Relaxed structures: WSi3C4

Films of WSi3C4 with (11-20) faces were cut to different thicknesses. Each has the bulk's composition, and bare surfaces. Indices refer to the conventional cell of the ordered crystal (P3m1). The in-plane lattice was held at the bulk's, and all atoms relaxed.

WSi3C4 (P3m1), relaxed in PBE:
{"group": "P3m1", "cell": {"a": 3.104, "c": 10.672}, "sites": [["C", "1a", 0, 0, 0.7327], ["C", "1b", "1/3", "2/3", 0.0214], ["C", "1b", "1/3", "2/3", 0.4949], ["C", "1c", "2/3", "1/3", 0.2574], ["Si", "1b", "1/3", "2/3", 0.2007], ["Si", "1b", "1/3", "2/3", 0.6756], ["Si", "1c", "2/3", "1/3", 0.4375], ["W", "1a", 0, 0, 0.9319]]}

The (11-20) surface of WSi3C4 (P3m1), 4.7 Å film, relaxed in PBE:
24
Lattice="10.6718 0 0 0 5.3763 0 0 0 16.104" pbc="T T F"
C 10.45 1.053 6.412
C 5.347 0.84 6.458
C 2.75 2.6 6.529
C 7.869 4.437 6.528
Si 8.699 0.642 6.728
Si 3.594 1.027 6.709
Si 6.115 4.62 6.704
W 0.824 2.676 6.794
W 0.606 0.18 8.052
Si 5.981 1.71 8.052
C 7.891 1.744 8.052
Si 3.409 3.536 8.052
C 5.338 3.508 8.052
Si 8.445 3.53 8.052
C 10.288 3.841 8.052
C 2.747 5.302 8.052
W 0.824 2.676 9.31
Si 8.699 0.642 9.376
Si 3.594 1.027 9.395
Si 6.115 4.62 9.4
C 5.347 0.84 9.646
C 2.75 2.6 9.575
C 7.869 4.437 9.576
C 10.45 1.053 9.692

The (11-20) surface of WSi3C4 (P3m1), 6.2 Å film, relaxed in PBE:
32
Lattice="10.6718 0 0 0 5.3763 0 0 0 17.656" pbc="T T F"
C 10.387 1.035 6.341
C 5.364 0.836 6.479
C 2.754 2.537 6.593
C 7.857 4.465 6.555
Si 8.67 0.683 6.696
Si 3.616 0.981 6.735
W 0.797 2.579 6.742
Si 6.115 4.618 6.774
Si 6.019 1.749 7.965
C 7.926 1.759 8.033
Si 3.417 3.518 8.025
C 5.347 3.518 8.05
Si 8.527 3.548 7.998
C 10.399 3.808 7.991
C 2.782 5.295 7.995
W 0.689 0.289 8.064
Si 3.417 0.83 9.631
C 5.347 0.83 9.606
W 0.689 2.977 9.592
C 7.926 4.447 9.623
Si 8.527 0.86 9.658
C 10.399 1.12 9.665
C 2.782 2.607 9.661
Si 6.019 4.437 9.691
Si 6.115 1.929 10.882
Si 3.616 3.669 10.921
W 0.797 5.267 10.914
Si 8.67 3.371 10.96
C 7.857 1.777 11.101
C 2.754 5.225 11.063
C 5.364 3.524 11.177
C 10.387 3.723 11.315

The (11-20) surface of WSi3C4 (P3m1), 7.8 Å film, relaxed in PBE:
40
Lattice="10.6718 0 0 0 5.3763 0 0 0 19.208" pbc="T T F"
C 10.396 1.019 6.319
C 5.373 0.856 6.466
C 2.743 2.562 6.591
C 7.872 4.46 6.562
Si 8.669 0.686 6.689
Si 6.129 4.637 6.748
Si 3.628 1.019 6.755
W 0.801 2.593 6.77
W 0.675 0.203 7.94
Si 6.007 1.756 7.989
C 7.918 1.776 8.032
Si 3.431 3.548 8.036
C 5.35 3.534 8.026
Si 8.532 3.564 8.027
C 2.798 5.319 8.017
C 10.426 3.771 8.108
Si 3.439 0.888 9.604
C 5.385 0.88 9.604
Si 8.491 0.862 9.604
C 10.379 0.882 9.604
W 0.717 2.667 9.604
C 2.86 2.69 9.604
C 7.908 4.429 9.604
Si 5.995 4.45 9.604
C 10.426 3.771 11.1
Si 6.007 1.756 11.219
C 7.918 1.776 11.176
Si 3.431 3.548 11.172
C 5.35 3.534 11.182
Si 8.532 3.564 11.181
C 2.798 5.319 11.191
W 0.675 0.203 11.268
W 0.801 2.593 12.438
Si 8.669 0.686 12.519
Si 3.628 1.019 12.453
Si 6.129 4.637 12.46
C 2.743 2.562 12.617
C 7.872 4.46 12.646
C 5.373 0.856 12.742
C 10.396 1.019 12.889
